Relaxed structures: Cd3SSeTe

In Cd3SSeTe, one Te atom in 4 (site 1 of 2) was replaced by As or Sb. All runs used one cell of 24 atoms, in which the atoms and the lattice relaxed.

Cd3SSeTe (P1), relaxed in PBE (Quantum ESPRESSO):
24
Lattice="-2.5575 4.4164 7.2244 2.5569 4.4161 -7.2244 -11.5183 2.2089 -0.0038" pbc="T T T"
S -5.237 4.417 -4.567
Se -8.883 6.625 -4.509
Te -1.252 6.625 -4.466
Cd -2.824 4.417 -3.726
Cd -6.344 6.625 -3.655
Cd -10.071 4.417 -3.47
Cd -10.072 8.833 -3.47
Se -6.495 2.209 -0.935
S -10.161 4.417 -0.861
Te -2.505 4.417 -0.927
Se -6.495 6.625 -0.935
S -10.162 8.833 -0.861
Cd -11.315 2.209 -0.014
Cd -3.981 2.208 -0.03
Cd -7.733 4.417 0.039
Cd -11.316 6.625 -0.014
Cd -3.981 6.625 -0.03
Cd -7.733 8.833 0.039
S -7.794 4.417 2.658
Se -11.44 6.625 2.716
Te -3.809 6.625 2.758
Cd -5.381 4.417 3.498
Cd -8.901 6.625 3.569
Te -5.062 4.417 6.297

As substituting for Te (site 1 of 2) in Cd3SSeTe (P1), 1 in 4, spin-polarized, relaxed in PBE (Quantum ESPRESSO):
24
Lattice="-2.5309 4.3562 7.1337 2.5288 4.3678 -7.1416 -11.5303 2.1839 -0.0532" pbc="T T T"
S -5.24 4.367 -4.535
Se -8.91 6.547 -4.533
Cd -2.829 4.367 -3.693
Cd -6.389 6.548 -3.652
Cd -10.099 4.385 -3.468
Cd -10.1 8.711 -3.478
Se -6.47 2.177 -0.94
S -10.165 4.351 -0.884
Te -2.524 4.363 -0.892
Se -6.48 6.551 -0.947
S -10.188 8.739 -0.895
Cd -3.926 2.018 -0.123
Cd -11.321 6.541 -0.083
Cd -3.934 6.709 -0.127
Cd -7.734 4.36 0.011
Cd -7.767 8.731 -0.01
S -7.771 4.362 2.613
Se -11.442 6.543 2.634
Te -3.797 2.211 2.696
Te -3.796 6.511 2.691
Cd -8.913 6.543 3.492
Cd -5.417 4.365 3.608
As -5.002 4.355 6.199
Cd -14.029 6.544 6.996

Sb substituting for Te (site 1 of 2) in Cd3SSeTe (P1), 1 in 4, spin-polarized, relaxed in PBE (Quantum ESPRESSO):
24
Lattice="-2.5354 4.3842 7.1626 2.5351 4.3833 -7.1621 -11.6305 2.1923 -0.0781" pbc="T T T"
S -5.282 4.383 -4.556
Se -8.972 6.573 -4.533
Cd -2.863 4.385 -3.71
Cd -6.439 6.566 -3.672
Cd -10.19 4.395 -3.513
Cd -10.179 8.757 -3.506
Se -6.57 2.198 -0.967
Se -6.554 6.57 -0.962
S -10.252 4.394 -0.922
Te -2.529 4.381 -0.905
S -10.234 8.759 -0.911
Cd -4.055 2.135 -0.093
Cd -11.455 2.19 -0.112
Cd -11.416 6.578 -0.092
Cd -4.041 6.63 -0.091
Cd -7.835 4.39 -0.026
Cd -7.814 8.762 -0.008
S -7.87 4.386 2.579
Se -11.526 6.579 2.628
Te -3.815 2.214 2.72
Te -3.821 6.554 2.721
Cd -5.492 4.382 3.473
Cd -8.982 6.586 3.484
Sb -5.006 4.387 6.226
